Relaxed structures: FeCo2Pt

In FeCo2Pt, every Fe atom was replaced by Mn or Ni. Each began in the structure of FeCo2Pt, and the atoms and the lattice relaxed within its symmetry.

FeCo2Pt (P4/mmm), spin-polarized, relaxed in optB88-vdW (VASP):
{"group": "P4/mmm", "cell": {"a": 3.679, "c": 3.67}, "sites": [["Co", "2e", 0, 0.5, 0.5], ["Fe", "1a", 0, 0, 0], ["Pt", "1c", 0.5, 0.5, 0]]}

FeCo2Pt (P4/mmm), spin-polarized, relaxed in mBEEF (VASP):
{"group": "P4/mmm", "cell": {"a": 3.653, "c": 3.7}, "sites": [["Co", "2e", 0, 0.5, 0.5], ["Fe", "1a", 0, 0, 0], ["Pt", "1c", 0.5, 0.5, 0]]}

FeCo2Pt (P4/mmm), spin-polarized, relaxed in HSE06 (our DFT code):
{"group": "P4/mmm", "cell": {"a": 3.714, "c": 3.869}, "sites": [["Co", "2e", 0, 0.5, 0.5], ["Fe", "1a", 0, 0, 0], ["Pt", "1c", 0.5, 0.5, 0]]}

FeCo2Pt (P4/mmm), spin-polarized, relaxed in HISS (our DFT code) (doubtful: it relaxed to a cell whose proportions differ from the given one's by over 8%):
{"group": "P4/mmm", "cell": {"a": 3.601, "c": 4.047}, "sites": [["Co", "2e", 0, 0.5, 0.5], ["Fe", "1a", 0, 0, 0], ["Pt", "1c", 0.5, 0.5, 0]]}

FeCo2Pt (P4/mmm), spin-polarized, relaxed in LDA (SIESTA):
{"group": "P4/mmm", "cell": {"a": 3.594, "c": 3.556}, "sites": [["Co", "2e", 0, 0.5, 0.5], ["Fe", "1a", 0, 0, 0], ["Pt", "1c", 0.5, 0.5, 0]]}

MnCo2Pt (P4/mmm), spin-polarized, relaxed in r2SCAN (our DFT code):
{"group": "P4/mmm", "cell": {"a": 3.741, "c": 3.75}, "sites": [["Co", "2e", 0, 0.5, 0.5], ["Mn", "1a", 0, 0, 0], ["Pt", "1c", 0.5, 0.5, 0]]}

MnCo2Pt (P4/mmm), spin-polarized, relaxed in mBEEF (VASP):
{"group": "P4/mmm", "cell": {"a": 3.725, "c": 3.759}, "sites": [["Co", "2e", 0, 0.5, 0.5], ["Mn", "1a", 0, 0, 0], ["Pt", "1c", 0.5, 0.5, 0]]}

MnCo2Pt (P4/mmm), spin-polarized, relaxed in HSE06 (our DFT code):
{"group": "P4/mmm", "cell": {"a": 3.774, "c": 3.856}, "sites": [["Co", "2e", 0, 0.5, 0.5], ["Mn", "1a", 0, 0, 0], ["Pt", "1c", 0.5, 0.5, 0]]}

MnCo2Pt (P4/mmm), spin-polarized, relaxed in HISS (our DFT code):
{"group": "P4/mmm", "cell": {"a": 3.773, "c": 3.882}, "sites": [["Co", "2e", 0, 0.5, 0.5], ["Mn", "1a", 0, 0, 0], ["Pt", "1c", 0.5, 0.5, 0]]}

NiCo2Pt (P4/mmm), spin-polarized, relaxed in optB88-vdW (VASP):
{"group": "P4/mmm", "cell": {"a": 3.626, "c": 3.71}, "sites": [["Co", "2e", 0, 0.5, 0.5], ["Ni", "1a", 0, 0, 0], ["Pt", "1c", 0.5, 0.5, 0]]}

NiCo2Pt (P4/mmm), spin-polarized, relaxed in mBEEF (VASP):
{"group": "P4/mmm", "cell": {"a": 3.584, "c": 3.73}, "sites": [["Co", "2e", 0, 0.5, 0.5], ["Ni", "1a", 0, 0, 0], ["Pt", "1c", 0.5, 0.5, 0]]}

NiCo2Pt (P4/mmm), spin-polarized, relaxed in HSE06 (our DFT code):
{"group": "P4/mmm", "cell": {"a": 3.705, "c": 3.768}, "sites": [["Co", "2e", 0, 0.5, 0.5], ["Ni", "1a", 0, 0, 0], ["Pt", "1c", 0.5, 0.5, 0]]}

NiCo2Pt (P4/mmm), spin-polarized, relaxed in HISS (our DFT code):
{"group": "P4/mmm", "cell": {"a": 3.756, "c": 3.734}, "sites": [["Co", "2e", 0, 0.5, 0.5], ["Ni", "1a", 0, 0, 0], ["Pt", "1c", 0.5, 0.5, 0]]}

NiCo2Pt (P4/mmm), spin-polarized, relaxed in LDA (SIESTA):
{"group": "P4/mmm", "cell": {"a": 3.546, "c": 3.606}, "sites": [["Co", "2e", 0, 0.5, 0.5], ["Ni", "1a", 0, 0, 0], ["Pt", "1c", 0.5, 0.5, 0]]}
